Tetragonal IrRh6Cd from first principles

This crystal was modelled from IrRh6Zn (P4/mmm) by replacing Zn by Cd.

The geometry is from r2SCAN (our DFT code, 500 eV cutoff) under symmetry constraints. Values from the hybrid HSE06 (our DFT code) and PBEsol (our DFT code) follow a separate relaxation.

Computing times, on virtual CPUs of a shared AMD EPYC server
Method | k-points | One run
r2SCAN (our DFT code) | 11×11×5 | 54 s on 1 CPU
PBEsol (our DFT code) | 11×11×5 | 34 s on 1 CPU
TM (VASP) | 11×11×5 | not given
r2SCAN+SOC (our DFT code) | 11×11×5 | 72 s on 2 CPUs
HSE06 (our DFT code) | 9×9×4 | 31 s on 8 CPUs
One run is the wall time to compute the 8-atom cell from scratch, at fixed geometry with those k-points, plus any analysis of its bands, orbitals and charges, which differs between methods.

HSE06 tends to make a metal's bands too wide and its moments too large, so a GGA is often nearer to measurement. The density of states is a broadened average over interpolated bands, and can be 20% or more from the value at the Fermi level itself. A review of the runs doubts the density of states, as the average over energy may be far from the value at the Fermi level itself, and can even change the other way.

The crystal is tetragonal (P4/mmm). Its primitive cell in JSON:
{"lattice_angstrom": [[3.8482, 0.0, 0.0], [0.0, 3.8482, 0.0], [0.0, 0.0, 7.7714]], "species": ["Cd", "Rh", "Rh", "Rh", "Rh", "Rh", "Rh", "Ir"], "fractional": [[0.5, 0.5, 0.5], [0.0, 0.0, 0.0], [0.0, 0.0, 0.5], [0.0, 0.5, 0.2377], [0.0, 0.5, 0.7623], [0.5, 0.0, 0.2377], [0.5, 0.0, 0.7623], [0.5, 0.5, 0.0]]}

Property | Method and value
Formation energy (eV/atom) | r2SCAN gives −0.004, HSE06 gives −0.023, PBEsol gives 0.015
Volume per atom (Å³) | r2SCAN gives 14.39, HSE06 gives 14.19, PBEsol gives 14.15
Bulk modulus (GPa) | r2SCAN gives 247, HSE06 gives 254, PBEsol gives 259
Density of states at E_F (states/eV per atom) | r2SCAN gives 0.98, HSE06 gives 0.62, PBEsol gives 1.06
Shear modulus (GPa) | r2SCAN gives 127, HSE06 gives 139, PBEsol gives 133
Debye temperature from elasticity (K) | r2SCAN gives 421, HSE06 gives 439, PBEsol gives 430

It has no band gap in r2SCAN, and the states at the Fermi level are mainly Rh d. It has none in HSE06 either.

At 0 K, PBEsol finds no imaginary vibration at the zone centre.